Orthorhombic DyCrB4 from first principles

The starting structure is Materials Project mp-1191253.

VASP relaxed the atoms and the lattice in PBE, with PBE PAW potentials (B, Cr_pv, Dy_3), a 520 eV cutoff, Gaussian smearing of 0.1 eV and 5×2×8 k-points along the computed cell's own vectors. The spins are collinear and spin–orbit coupling is left out, so no moment has an orbital part. An atom's moment is the part within a sphere round it, so the atoms' moments needn't add up to the cell's. In a test, such moments on V to Ni lay typically 0.2 to 0.4 μB from measured ordered moments. In a test, a search of spin orders like the one below ended with antiparallel spins for three in four known antiferromagnets, and with parallel ones for seven in eight ferromagnets.

Computing times, on virtual CPUs of a shared Intel Xeon server
Method | k-points | Work | Runs | Total CPU time
PBE (VASP) | 5×2×8 | 1 cell of 24 atoms, relaxed | 7 | 5 h
A total includes any relaxation, mostly from another method's geometry, and further runs for band edges, spin states, other properties or references, whose cells and meshes can differ.

The 4f electrons of Dy are frozen in the core, as in Dy³⁺, so no computed moment includes theirs. By Hund's rules the free ion has 10 μB, from spin and orbit together, and a crystal's field can lower that. The PBE formation energy is against the pure elements, each relaxed by the same method, and has no fitted corrections. In a test on known compounds, such values lay typically 0.05 eV per atom from measured enthalpies, and over 0.18 in one case of ten. It doesn't show whether the crystal is stable against other compounds.

Net spin moment of the 24-atom cell, without the 4f electrons of Dy: PBE gives 0.00 μB
Formation energy: PBE gives −0.673 eV/atom
Volume: PBE gives 9.75 Å³ per atom

In PBE the state given has antiparallel spins that cancel, and a gap at the computed k-points. Its spins started with sizes of 3 μB on Cr. The crystal was first relaxed from a start with parallel spins, and two other patterns of signs were then tried at that geometry. The lower lay 37 meV per atom of Cr below the first state, so it was relaxed in its turn and is the one given. The first had no atom with a moment of 0.1 μB or more, with a net moment of 0.00 μB for this cell. An order that wasn't tried may lie lower. The relaxation kept the symmetry of the atoms and their starting spins. Any distortions of under 0.02 Å were then averaged out.

The crystal is orthorhombic (Pbam). Its 24-atom cell in JSON:
{"lattice_angstrom": [[5.931, 0.0, 0.0], [0.0, 11.4623, 0.0], [0.0, 0.0, 3.4412]], "species": ["B", "B", "B", "B", "B", "B", "B", "B", "B", "B", "B", "B", "B", "B", "B", "B", "Cr", "Cr", "Cr", "Cr", "Dy", "Dy", "Dy", "Dy"], "fractional": [[0.7811, 0.1842, 0.5], [0.2189, 0.8158, 0.5], [0.2811, 0.3158, 0.5], [0.7189, 0.6842, 0.5], [0.8626, 0.0325, 0.5], [0.1374, 0.9675, 0.5], [0.3626, 0.4675, 0.5], [0.6374, 0.5325, 0.5], [0.8868, 0.4532, 0.5], [0.1132, 0.5468, 0.5], [0.3868, 0.0468, 0.5], [0.6132, 0.9532, 0.5], [0.9752, 0.3085, 0.5], [0.0248, 0.6915, 0.5], [0.4752, 0.1915, 0.5], [0.5248, 0.8085, 0.5], [0.6238, 0.0807, 0.0], [0.3762, 0.9193, 0.0], [0.1238, 0.4193, 0.0], [0.8762, 0.5807, 0.0], [0.6243, 0.3492, 0.0], [0.3757, 0.6508, 0.0], [0.1243, 0.1508, 0.0], [0.8757, 0.8492, 0.0]]}

Spin moments in μB, without the 4f electrons of Dy, in the same order of atoms:
PBE: −0.02 0.02 0.02 −0.02 −0.02 0.02 0.02 −0.02 0.00 0.00 0.00 0.00 0.02 −0.02 −0.02 0.02 1.03 −1.03 −1.03 1.03 0.00 0.00 0.00 0.00